Cubic Nb6GeSb from first principles

Nb6GeSb was modelled from Nb3Ge (Pm-3n) by making a 1 + 1 superlattice of Ge and Sb (001) planes.

Method
r2SCAN: meta-GGA DFT (our DFT code), gave the structure
HSE06: hybrid DFT (our DFT code), relaxed for itself
PBEsol: plane-wave DFT (our DFT code), relaxed for itself
PET-OMat-S: machine-learned potential, relaxed for itself

Computing times, on virtual CPUs of a shared AMD EPYC server
Method | k-points | One run
r2SCAN (our DFT code) | 7×7×7 | 22 s on 1 CPU
r2SCAN (VASP) | 7×7×7 | not given
PBEsol (our DFT code) | 7×7×7 | 14 s on 1 CPU
LAK (VASP) | 7×7×7 | not given
MS-B86bl (VASP) | 7×7×7 | not given
HSE06 (our DFT code) | 7×7×7 | 41 s on 8 CPUs
sX-LDA (VASP) | 6×6×6 | not given
PET-OMat-S | n/a | under 1 s on 1 CPU
PBEsol+DMFT (w2dynamics) | 8×8×8 | not given
One run is the wall time to compute the 8-atom cell from scratch, at fixed geometry with those k-points, plus any analysis of its bands, orbitals and charges, which differs between methods. sX-LDA (VASP) takes its exact exchange from every second k-point along each axis. DMFT's k-points and times are for primitive cells, which can have fewer atoms, and one run covers its bands and all the iterations of its loop.

HSE06 tends to make a metal's bands too wide and its moments too large, so a GGA is often nearer to measurement. The density of states is a broadened average over interpolated bands, and can be 20% or more from the value at the Fermi level itself.

Structure
The crystal is cubic (Pm-3). Its primitive cell in fractional coordinates:
a, b, c = 5.218, 5.218, 5.218 Å; α, β, γ = 90°, 90°, 90°
Sb 0 0 0
Ge 0.5 0.5 0.5
Nb 0.7464 0 0.5
Nb 0.2536 0 0.5
Nb 0.5 0.2536 0
Nb 0.5 0.7464 0
Nb 0 0.5 0.7464
Nb 0 0.5 0.2536

Properties
Property | Method and value
Formation energy (eV/atom) | r2SCAN gives −0.335, HSE06 gives −0.396, PBEsol gives −0.326, PET-OMat-S gives −0.262
Volume per atom (Å³) | r2SCAN gives 17.76, HSE06 gives 17.55, PBEsol gives 17.32, PET-OMat-S gives 18.08
Bulk modulus (GPa) | PBEsol gives 187, PET-OMat-S gives 162
Density of states within 0.4 eV of E_F (states/eV per atom) | r2SCAN gives 0.95, HSE06 gives 0.84, PBEsol gives 1.00
Shear modulus (GPa) | PBEsol gives 70, PET-OMat-S gives 54
Debye temperature from elasticity (K) | PBEsol gives 361, PET-OMat-S gives 319

It has no band gap in r2SCAN, and the states at the Fermi level are mainly Nb d. It has none in HSE06 or sX-LDA either. Dynamical mean-field theory (PBEsol+DMFT in w2dynamics; U = 3 eV and J = 0.48 eV on Nb d; a static U of 2 eV on Sb p) describes the paramagnet at 600 K. Such results depend on U and J, and some true Mott insulators stay metals. The paramagnet is a Fermi liquid. It has a mass enhancement of 1.1 and no large unscreened d moment.

Stability
At 0 K, PBEsol finds no imaginary vibration at the zone centre.